Relaxed structures: HgSe

In HgSe, every Hg atom was replaced by Zn or Cd. Each began in the structure of HgSe, and the atoms and the lattice relaxed within its symmetry.

ZnSe (P6222), relaxed in PBE+D3(BJ) (VASP):
{"group": "P6_222", "cell": {"a": 3.955, "c": 9.047}, "sites": [["Se", "3d", 0, 0.5, "1/6"], ["Zn", "3c", 0, 0.5, "2/3"]]}

CdSe (P3221), held on the lattice of HgSe, relaxed in PBE+D3(BJ) (VASP):
{"group": "P3_221", "cell": {"a": 4.284, "c": 9.786}, "sites": [["Cd", "3b", 0, 0.5058, "5/6"], ["Se", "3a", 0, 0.5023, "1/3"]]}
